Crystal record: MgBePb4S6 (Cm)

MgBePb4S6 was built from MgHg2S3 (Cmc21) by replacing 50% of the Mg by Be in an ordered pattern, then replacing Hg by Pb.

Structure relaxed by HSE06 in the program VASP. Relaxed separately: r2SCAN (VASP) and the machine-learned potential PET-MAD-S 1.6.

Computing times, on virtual CPUs of a shared Intel Xeon server
Method | k-points | One run
HSE06 (VASP) | 3×3×3 | not given
r2SCAN (VASP) | 5×5×4 | not given
TASK (GPAW) | 5×5×4 | 6 min on 4 CPUs
revTPSS (VASP) | 5×5×4 | not given
r2SCANh (VASP) | 3×3×2 | not given
PET-MAD-S 1.6 | n/a | under 1 s on 1 CPU
One run is the wall time to compute the 12-atom cell from scratch, at fixed geometry with those k-points, plus any analysis of its bands, orbitals and charges, which differs between methods. Semilocal runs correct the energies, forces and stresses of HSE06 (VASP) for a coarse k-mesh, and a single run's time leaves them out.

The cell's proportions changed by 63% as it relaxed. Spin-orbit coupling is left out of the properties listed below, though the crystal holds Pb. The formation energy's elemental references include the S8 molecule. The HSE06 k-mesh is coarse, which can put its gap about 0.05 eV off.

The crystal is monoclinic (Cm). Its primitive cell in fractional coordinates:
a, b, c = 8.968, 8.968, 6.05 Å; α, β, γ = 90.13°, 89.87°, 40.47°
Be 0.1769 0.8231 0.9994
Mg 0.8149 0.1851 0.5187
S 0.1908 0.8092 0.6492
S 0.849 0.151 0.1056
S 0.4057 0.8241 0.0895
S 0.5709 0.1538 0.5827
S 0.1759 0.5943 0.0895
S 0.8462 0.4291 0.5827
Pb 0.4228 0.88 0.5337
Pb 0.5638 0.1367 0.0369
Pb 0.12 0.5772 0.5337
Pb 0.8633 0.4362 0.0369

Property | Method and value
Band gap (eV) | HSE06 gives 2.42, r2SCAN gives 1.93
Formation energy (eV/atom) | HSE06 gives −0.742, r2SCAN gives −0.844, PET-MAD-S 1.6 gives −0.880
Volume per atom (Å³) | HSE06 gives 26.32, r2SCAN gives 25.73, PET-MAD-S 1.6 gives 26.13
Harmonic-mean hole mass (m_e) | HSE06 gives 0.73, r2SCAN gives 0.67

In HSE06 the gap is indirect. PBEsol in the program VASP disagrees on the band gap, giving 1.24 eV.

At 0 K, PET-MAD-S 1.6 finds almost no stiffness against one strain.